Relaxed structures: CaSn2Bi2

Films of CaSn2Bi2 were cut with (0001) or (10-11) faces. Each has the bulk's composition, and bare surfaces. Indices refer to the conventional cell of the ordered crystal (R-3m). The in-plane lattice was held at the bulk's, and all atoms relaxed.

The (0001) surface of CaSn2Bi2 (R-3m), 8.9 Å film, relaxed in r2SCAN (VASP):
5
Lattice="4.5401 0 0 -2.2701 3.9319 0 0 0 19.9512" pbc="T T F"
Sn 0 0 6.423
Bi 2.27 1.311 7.989
Ca 0 2.621 9.976
Bi 0 0 11.963
Sn 2.27 1.311 13.528

The (0001) surface of CaSn2Bi2 (R-3m), 8.9 Å film, relaxed in PBEsol (GPAW):
5
Lattice="4.5104 0 0 -2.2552 3.9061 0 0 0 19.9512" pbc="T T F"
Sn 0 0 6.474
Bi 2.255 1.302 8.031
Ca 0 2.604 9.976
Bi 0 0 11.921
Sn 2.255 1.302 13.477
